Relaxed structures: Al4HfZrC5

In Al4HfZrC5, every Zr atom was replaced by Ti, Nb or Ta. Each began in the structure of Al4HfZrC5, and the atoms and the lattice relaxed within its symmetry.

Al4HfNbC5 (R3m), held on the lattice of Al4HfZrC5, relaxed in PBEsol (VASP):
{"group": "R3m", "cell": {"a": 3.321, "c": 40.748}, "sites": [["Al", "3a", 0, 0, 0.0876], ["Al", "3a", 0, 0, 0.1897], ["Al", "3a", 0, 0, 0.8103], ["Al", "3a", 0, 0, 0.9127], ["C", "3a", 0, 0, 0.1358], ["C", "3a", 0, 0, 0.2686], ["C", "3a", 0, 0, 0.7319], ["C", "3a", 0, 0, 0.865], ["C", "3a", 0, 0, 0.9988], ["Hf", "3a", 0, 0, 0.3644], ["Nb", "3a", 0, 0, 0.6352]]}
